Crystal record: TiSbP3 (Pm)

TiSbP3 was built from TiBi4 (Ibam) by replacing Bi by P, then replacing 25% of the P by Sb in an ordered pattern.

The geometry is from PBEsol (420 eV cutoff) under symmetry constraints. Values from the hybrid HSE06, the machine-learned potential SevenNet-0 and r2SCAN follow a separate relaxation.

Computing times, on virtual CPUs of a shared AMD EPYC server
Method | k-points | One run
PBEsol | 8×8×11 | 57 s on 1 CPU
r2SCAN | 8×8×11 | 49 s on 1 CPU
HSE06 | 7×7×9 | 62 s on 4 CPUs
SevenNet-0 | n/a | under 1 s on 1 CPU
PBEsol+DMFT (w2dynamics) | 10×8×6 | not given
One run is the wall time to compute the 5-atom cell from scratch, at fixed geometry with those k-points, plus any analysis of its bands, orbitals and charges, which differs between methods. DMFT's k-points and times are for primitive cells, which can have fewer atoms, and one run covers its bands and all the iterations of its loop.

The formation energy's elemental references include orthorhombic P. HSE06 tends to make a metal's bands too wide and its moments too large, so a GGA is often nearer to measurement. The density of states is a broadened average over interpolated bands, and can be 20% or more from the value at the Fermi level itself.

The crystal is monoclinic (Pm). Its primitive cell in fractional coordinates:
a, b, c = 5.727, 6.131, 3.226 Å; α, β, γ = 90°, 90°, 126.6°
Ti 0.9851 0.9468 0.5
Sb 0.1597 0.4375 0
P 0.8131 0.5697 0
P 0.4142 0.1297 0
P 0.6279 0.9163 0

Property | PBEsol | HSE06 | SevenNet-0 | r2SCAN
Formation energy (eV/atom) | −0.281 | −0.226 | −0.326 | −0.241
Volume per atom (Å³) | 18.19 | 18.56 | 18.39 | 18.88
Bulk modulus (GPa) | 94 | 93 | n/a | 90
Density of states within 0.4 eV of E_F (states/eV per atom) | 0.49 | 0.36 | n/a | 0.47
Shear modulus (GPa) | 40 | 35 | n/a | 30
Debye temperature from elasticity (K) | 368 | 344 | n/a | 321

It has no band gap in PBEsol, and the states at the Fermi level are mainly Ti d and P p. It has none in HSE06 either. Dynamical mean-field theory (PBEsol+DMFT in w2dynamics; U = 3.7 eV and J = 0.57 eV on Ti d; a static U of 2 eV on P p and 2 eV on Sb p) describes the paramagnet at 600 K. Such results depend on U and J, and some true Mott insulators stay metals. The paramagnet is a Fermi liquid. It has a mass enhancement of 1.1 and no large unscreened d moment.

At 0 K, PBEsol finds no imaginary vibration at the zone centre, though SevenNet-0 finds a vibration that is very soft or unstable.